Relaxed structures: W7Mo

One point defect at a time was put into W7Mo: W vacancy (site 1 of 3); Mo-on-W antisite (site 1 of 3); N interstitial. The perfect cell has 32 atoms. Its lattice was held, and the atoms relaxed.

A neutral W vacancy (site 1 of 3) in W7Mo (R-3m), 32-atom cell, relaxed in r2SCAN:
{"group": "R3m", "cell": {"a": 8.957, "c": 21.943}, "sites": [["Mo", "3a", 0, 0, 0.1864], ["Mo", "3a", 0, 0, 0.3124], ["Mo", "3a", 0, 0, 0.6873], ["Mo", "3a", 0, 0, 0.8124], ["W", "3a", 0, 0, 0.4377], ["W", "3a", 0, 0, 0.5625], ["W", "3a", 0, 0, 0.9386], ["W", "9b", 0.0002, 0.5001, 0.1876], ["W", "9b", 0.003, 0.5015, 0.6879], ["W", "9b", 0.0031, 0.5016, 0.8119], ["W", "9b", 0.1667, 0.3335, 0.8958], ["W", "9b", 0.1667, 0.3335, 0.2708], ["W", "9b", 0.1668, 0.3337, 0.3958], ["W", "9b", 0.1679, 0.3359, 0.7705], ["W", "9b", 0.168, 0.3361, 0.6465]]}

A neutral W vacancy (site 1 of 3) in W7Mo (R-3m), 32-atom cell, relaxed in PBEsol:
{"group": "R3m", "cell": {"a": 8.914, "c": 21.837}, "sites": [["Mo", "3a", 0, 0, 0.1877], ["Mo", "3a", 0, 0, 0.3129], ["Mo", "3a", 0, 0, 0.6876], ["Mo", "3a", 0, 0, 0.8136], ["W", "3a", 0, 0, 0.0614], ["W", "3a", 0, 0, 0.4374], ["W", "3a", 0, 0, 0.5622], ["W", "9b", 0.0002, 0.5001, 0.4375], ["W", "9b", 0.0003, 0.5002, 0.0625], ["W", "9b", 0.0004, 0.5002, 0.9376], ["W", "9b", 0.0025, 0.5013, 0.6868], ["W", "9b", 0.0026, 0.5013, 0.5629], ["W", "9b", 0.1669, 0.3338, 0.1458], ["W", "9b", 0.1682, 0.3363, 0.6454], ["W", "9b", 0.1682, 0.3364, 0.5214]]}

A neutral Mo-on-W antisite (site 1 of 3) in W7Mo (R-3m), 32-atom cell, relaxed in r2SCAN:
{"group": "R3m", "cell": {"a": 8.957, "c": 21.943}, "sites": [["Mo", "3a", 0, 0, 0.0626], ["Mo", "3a", 0, 0, 0.1875], ["Mo", "3a", 0, 0, 0.3125], ["Mo", "3a", 0, 0, 0.6876], ["Mo", "3a", 0, 0, 0.8124], ["W", "3a", 0, 0, 0.4374], ["W", "3a", 0, 0, 0.5626], ["W", "3a", 0, 0, 0.9375], ["W", "9b", 0.0001, 0.5, 0.6875], ["W", "9b", 0.0002, 0.5001, 0.3125], ["W", "9b", 0.0002, 0.5001, 0.8125], ["W", "9b", 0.0003, 0.5001, 0.9375], ["W", "9b", 0.1667, 0.3334, 0.7708], ["W", "9b", 0.1668, 0.3336, 0.8958], ["W", "9b", 0.1668, 0.3336, 0.3958], ["W", "9b", 0.1668, 0.3336, 0.5208]]}

A neutral Mo-on-W antisite (site 1 of 3) in W7Mo (R-3m), 32-atom cell, relaxed in PBEsol:
{"group": "R3m", "cell": {"a": 8.914, "c": 21.837}, "sites": [["Mo", "3a", 0, 0, 0.1876], ["Mo", "3a", 0, 0, 0.3124], ["Mo", "3a", 0, 0, 0.6876], ["Mo", "3a", 0, 0, 0.8125], ["Mo", "3a", 0, 0, 0.9374], ["W", "3a", 0, 0, 0.0625], ["W", "3a", 0, 0, 0.4374], ["W", "3a", 0, 0, 0.5626], ["W", "9b", 0.0001, 0.5, 0.5625], ["W", "9b", 0.0003, 0.5001, 0.4375], ["W", "9b", 0.0003, 0.5001, 0.9375], ["W", "9b", 0.0003, 0.5002, 0.8125], ["W", "9b", 0.1667, 0.3334, 0.6458], ["W", "9b", 0.1668, 0.3335, 0.0208], ["W", "9b", 0.1668, 0.3336, 0.5208], ["W", "9b", 0.1668, 0.3337, 0.3958]]}

A neutral N interstitial in W7Mo (R-3m), 32-atom cell, relaxed in r2SCAN:
33
Lattice="-4.4784 7.7567 0 4.4784 7.7567 0 -4.4784 2.5856 -7.3142" pbc="T T T"
W -6.74 11.615 -6.852
W -4.472 15.543 -6.852
Mo -4.491 7.764 -6.798
W -2.267 11.651 -6.818
W -2.037 6.347 -6.107
W -4.518 10.359 -5.909
W -0.048 10.37 -5.901
W -2.273 14.246 -5.909
W -4.488 5.233 -5.004
N -3.388 7.127 -4.987
W -2.298 9.027 -5.004
W -6.787 9.09 -5
W -4.471 12.924 -5.001
W -2.27 3.899 -4.092
W -0.034 7.773 -4.092
W -2.259 11.647 -4.096
Mo -4.748 7.912 -3.891
W -2.29 6.493 -3.204
W -4.526 10.397 -3.153
Mo -0.043 10.367 -3.187
W -2.31 14.235 -3.153
W -2.281 9.07 -2.258
W -0.039 12.954 -2.258
W -0.047 5.198 -2.245
W 2.153 9.1 -2.219
W -2.26 11.647 -1.389
W -2.268 3.91 -1.344
W -4.526 7.784 -1.305
W -0.041 7.766 -1.344
Mo 0.015 10.334 -0.472
W -0.028 2.606 -0.43
W -2.26 6.476 -0.438
W 2.208 6.478 -0.43

A neutral N interstitial in W7Mo (R-3m), 32-atom cell, relaxed in PBEsol:
33
Lattice="-4.4571 7.7199 0 4.4571 7.7199 0 -4.4571 2.5733 -7.2791" pbc="T T T"
Mo -4.466 7.725 -6.759
W -6.708 11.556 -6.82
W -2.255 11.595 -6.784
W -4.448 15.471 -6.82
W -2.021 6.314 -6.081
W -4.497 10.309 -5.879
W -0.049 10.321 -5.872
W -2.262 14.18 -5.879
W -4.464 5.213 -4.98
N -3.377 7.096 -4.968
W -6.758 9.048 -4.978
W -2.289 8.98 -4.98
W -4.446 12.86 -4.975
W -2.259 3.881 -4.073
W -0.034 7.736 -4.073
W -2.247 11.591 -4.077
Mo -4.729 7.877 -3.868
W -2.282 6.464 -3.193
Mo -0.044 10.319 -3.173
W -4.503 10.351 -3.137
W -2.301 14.165 -3.137
W -0.048 5.174 -2.234
W -2.272 9.027 -2.248
W 2.142 9.057 -2.209
W -0.039 12.894 -2.248
W -2.25 11.592 -1.386
W -2.256 3.893 -1.337
W -4.504 7.747 -1.294
W -0.042 7.727 -1.337
Mo 0.016 10.284 -0.471
W -0.026 2.594 -0.428
W -2.249 6.445 -0.437
W 2.198 6.445 -0.428
